VCo6Sn2Ge4 (P6/mmm)

The starting structure is that of HfCo6Ge6 (P6/mmm), with Hf replaced by V, and the Ge on one of its sites replaced by Sn.

VASP relaxed the atoms and the lattice in PBE, with PBE PAW potentials (V_pv, Co, Ge_d, Sn_d), a 520 eV cutoff, Gaussian smearing of 0.1 eV and 6×6×3 k-points along the computed cell's own vectors. The spins are collinear and spin–orbit coupling is left out, so no moment has an orbital part. An atom's moment is the part within a sphere round it, so the atoms' moments needn't add up to the cell's. In a test, such moments on V to Ni lay typically 0.2 to 0.4 μB from measured ordered moments. In a test, a search of spin orders like the one below ended with antiparallel spins for three in four known antiferromagnets, and with parallel ones for seven in eight ferromagnets.

Computing times, on virtual CPUs of a shared server
Method | k-points | Work | Runs | Total CPU time
PBE (VASP) | 6×6×3 | 1 cell of 13 atoms, relaxed | 6 | 7.3 h
A total includes any relaxation, mostly from another method's geometry, and further runs for band edges, spin states, other properties or references, whose cells and meshes can differ.

A machine-learned potential finds that the relaxed structure, once disturbed, distorts and gains about 7 meV per atom or more. The PBE formation energy is against the pure elements, each relaxed by the same method, and has no fitted corrections. In a test on known compounds, such values lay typically 0.05 eV per atom from measured enthalpies, and over 0.18 in one case of ten. It doesn't show whether the crystal is stable against other compounds.

Net spin moment of the 13-atom cell: PBE gives 2.13 μB
Formation energy: PBE gives −0.064 eV/atom
Volume: PBE gives 14.01 Å³ per atom

In PBE the state given has parallel spins, and no gap or one of under 0.1 eV. Its spins started with sizes of 2.5 μB on V and 2.5 μB on Co. The crystal was first relaxed from a start with parallel spins, and two other patterns of signs were then tried at that geometry. The first state is the one given. The nearest other had antiparallel spins that cancel, and lay 11 meV per atom of V above it. An order that wasn't tried may lie lower. The relaxation kept the symmetry of the atoms and their starting spins. Any distortions of under 0.02 Å were then averaged out.

The crystal is hexagonal, P6/mmm (No. 191), with a = 5.116 Å, c = 8.035 Å. These and the sites are of the conventional cell, and the computed one has 13 atoms.

Element | Site | Position | Spin moment in PBE (μB)
V | 1a | 0, 0, 0 | 1.86
Co | 6i | 0, 1/2, 0.2658 | 0.03
Ge | 2d | 1/3, 2/3, 1/2 | −0.01
Ge | 2e | 0, 0, 0.3338 | −0.02
Sn | 2c | 1/3, 2/3, 0 | −0.03